HfTa2SiGe (Pmc21)

HfTa2SiGe was modelled from HfTa2Si2 (P4/mbm) by replacing 50% of the Si by Ge in an ordered pattern.

Method
Our DFT code relaxed the cell in r2SCAN, with our DFT code's soft PAW datasets, plane waves to 500 eV, Gaussian smearing of 0.1 eV. A copy was also relaxed with the hybrid HSE06 (our DFT code) and the machine-learned potential PET-MAD-S 1.6.

Computing times, on virtual CPUs of a shared AMD EPYC server
Method | k-points | One run
r2SCAN (our DFT code) | 5×5×9 | 2 min on 1 CPU
r2SCAN (GPAW) | 5×5×9 | not given
SCAN+rVV10 (VASP) | 5×5×9 | not given
MS2 (GPAW) | 5×5×9 | not given
HSE06 (our DFT code) | 5×5×9 | 2.3 min on 8 CPUs
PET-MAD-S 1.6 | n/a | under 1 s on 1 CPU
One run is the wall time to compute the 10-atom cell from scratch, at fixed geometry with those k-points, plus any analysis of its bands, orbitals and charges, which differs between methods.

HSE06 tends to make a metal's bands too wide and its moments too large, so a GGA is often nearer to measurement. The density of states is a broadened average over interpolated bands, and can be 20% or more from the value at the Fermi level itself.

Structure
The crystal is orthorhombic (Pmc21). Its primitive cell in extended XYZ format, in Å:
10
Lattice="6.8946 0 0 0 6.8799 0 0 0 3.5088" pbc="T T T"
Ge 2.571 5.993 0
Ge 0.877 2.553 0
Si 4.34 0.876 0
Si 6.002 4.316 0
Hf 6.88 6.87 0
Hf 3.462 3.43 0
Ta 1.11 4.614 1.754
Ta 5.682 2.286 1.754
Ta 2.337 1.174 1.754
Ta 4.66 5.726 1.754

Properties
Property | Method and value
Formation energy (eV/atom) | r2SCAN gives −0.580, HSE06 gives −0.637, PET-MAD-S 1.6 gives −0.582
Volume per atom (Å³) | r2SCAN gives 16.64, HSE06 gives 16.63, PET-MAD-S 1.6 gives 16.67
Bulk modulus (GPa) | r2SCAN gives 192, PET-MAD-S 1.6 gives 162
Density of states within 0.4 eV of E_F (states/eV per atom) | r2SCAN gives 0.28, HSE06 gives 0.23
Shear modulus (GPa) | r2SCAN gives 121, PET-MAD-S 1.6 gives 98
Debye temperature from elasticity (K) | r2SCAN gives 397, PET-MAD-S 1.6 gives 358

It has no band gap in r2SCAN, and the states at the Fermi level are mainly Ta d and Hf d. It has none in HSE06 either.

Stability
At 0 K, PBEsol in our DFT code finds no imaginary vibration at the zone centre.